Crystal record: BaMg3Ge8O20 (Pm)

This crystal was derived from CaGe2O5 (Pbam) by replacing 75% of the Ca by Mg in an ordered pattern, then replacing Ca by Ba.

How was it computed?
The geometry is from r2SCAN (VASP, 520 eV cutoff) under symmetry constraints. Single-point runs followed with the hybrid HSE06 (VASP).

Computing times, on virtual CPUs of a shared Intel Xeon server
Method | k-points | One run
r2SCAN (VASP) | 3×3×4 | 4.6 min on 12 CPUs
mBJ (VASP) | 3×3×4 | 12 min on 2 CPUs
HSE06 (VASP) | 2×2×2 | 14 min on 16 CPUs
One run is the wall time to compute the 32-atom cell from scratch, at fixed geometry with those k-points, plus any analysis of its bands, orbitals and charges, which differs between methods.

Optical values are for the mean permittivity over polarisations, from direct transitions, broadened by 0.1 eV or more, and lack excitons, local fields and phonons. They have a k-mesh of their own (4×4×6), which can leave them a few per cent off. For HSE06 they come from the transitions of r2SCAN, all moved by the difference between the direct gaps, which can jump by a few tenths of an eV where that gap changes its k-point or its bands. The onset of absorption is not the band gap. In tests on known crystals, it was typically 23% too low in PBEsol and 8% too low in r2SCAN, but 9% too high with the hybrid HSE06.

Where are the atoms?
data_BaMg3Ge8O20
_symmetry_space_group_name_H-M 'Pm'
_symmetry_Int_Tables_number 6
_cell_length_a 7.408
_cell_length_b 5.695
_cell_length_c 8.109
_cell_angle_alpha 90
_cell_angle_beta 90.58
_cell_angle_gamma 90
loop_
_atom_site_label
_atom_site_fract_x
_atom_site_fract_y
_atom_site_fract_z
O1 0.9983 0.2842 0.511
O2 0.4721 0.2941 0.9774
O3 0.1654 0 0.0625
O4 0.8637 0 0.9175
O5 0.6563 0 0.4556
O6 0.3461 0 0.5745
O7 0.1517 0.5 0.0714
O8 0.8404 0.5 0.9354
O9 0.6516 0.5 0.404
O10 0.354 0.5 0.5887
O11 0.1246 0.26 0.7985
O12 0.9215 0.2528 0.2152
O13 0.6343 0.2628 0.6991
O14 0.3686 0.2609 0.3013
Mg1 0.1408 0 0.331
Mg2 0.8356 0 0.6578
Ba1 0.6307 0 0.1529
Mg3 0.3157 0 0.8354
Ge1 0.0079 0.2462 0.9989
Ge2 0.4985 0.2463 0.5054
Ge3 0.1148 0.5 0.651
Ge4 0.8965 0.5 0.36
Ge5 0.6075 0.5 0.8464
Ge6 0.3774 0.5 0.1425

What does the calculation predict?
Property | Method and value
Band gap (eV) | r2SCAN gives 3.04, HSE06 gives 4.19
Formation energy (eV/atom) | r2SCAN gives −2.113
Volume per atom (Å³) | r2SCAN gives 10.69
Onset of strong absorption (10 per μm), in eV | r2SCAN gives 4.82, HSE06 gives 5.67

In r2SCAN the gap is indirect; the valence edge is mainly O p; the conduction edge is mainly Ge s and O s.